Relaxed structures: SbO2

The crystal structure of SbO2 was changed from C2/c to anatase, fluorite or rutile. The composition was held, and the atoms and the lattice relaxed within each structure's symmetry.

SbO2 (C2/c), relaxed in LAK (VASP):
{"group": "C2/c", "cell": {"a": 12.186, "b": 4.894, "c": 5.453, "beta": 103.96}, "sites": [["O", "8f", 0.094, 0.4127, 0.465], ["O", "8f", 0.1932, 0.0459, 0.182], ["Sb", "4d", 0.25, 0.25, 0.5], ["Sb", "4e", 0, 0.2904, 0.75]]}

SbO2 (C2/c), relaxed in PW91 (SIESTA):
{"group": "C2/c", "cell": {"a": 12.276, "b": 4.999, "c": 5.488, "beta": 106.13}, "sites": [["O", "8f", 0.093, 0.4099, 0.4695], ["O", "8f", 0.1832, 0.0603, 0.1596], ["Sb", "4d", 0.25, 0.25, 0.5], ["Sb", "4e", 0, 0.2726, 0.75]]}

SbO2 (I41/amd), unstable to distortion according to a learned potential, relaxed in LAK (VASP):
{"group": "I4_1/amd", "origin": 2, "cell": {"a": 4.106, "c": 11.065}, "sites": [["O", "8e", 0, 0.25, 0.0718], ["Sb", "4a", 0, 0.25, 0.875]]}

SbO2 (I41/amd), unstable to distortion according to a learned potential, relaxed in PW91 (SIESTA):
{"group": "I4_1/amd", "origin": 2, "cell": {"a": 4.218, "c": 11.238}, "sites": [["O", "8e", 0, 0.25, 0.0711], ["Sb", "4a", 0, 0.25, 0.875]]}

SbO2 (Fm-3m), unstable to distortion according to a learned potential, relaxed in r2SCAN (VASP):
{"group": "Fm-3m", "cell": {"a": 5.234}, "sites": [["O", "8c", 0.25, 0.25, 0.25], ["Sb", "4a", 0, 0, 0]]}

SbO2 (Fm-3m), unstable to distortion according to a learned potential, relaxed in LAK (VASP):
{"group": "Fm-3m", "cell": {"a": 5.272}, "sites": [["O", "8c", 0.25, 0.25, 0.25], ["Sb", "4a", 0, 0, 0]]}

SbO2 (Fm-3m), unstable to distortion according to a learned potential, relaxed in PW91 (SIESTA):
{"group": "Fm-3m", "cell": {"a": 5.375}, "sites": [["O", "8c", 0.25, 0.25, 0.25], ["Sb", "4a", 0, 0, 0]]}

SbO2 (P42/mnm), unstable to distortion according to a learned potential, relaxed in LAK (VASP):
{"group": "P4_2/mnm", "cell": {"a": 4.935, "c": 3.38}, "sites": [["O", "4f", 0.1931, 0.8069, 0.5], ["Sb", "2a", 0, 0, 0]]}

SbO2 (P42/mnm), unstable to distortion according to a learned potential, relaxed in PW91 (SIESTA):
{"group": "P4_2/mnm", "cell": {"a": 5.03, "c": 3.451}, "sites": [["O", "4f", 0.1921, 0.8079, 0.5], ["Sb", "2a", 0, 0, 0]]}
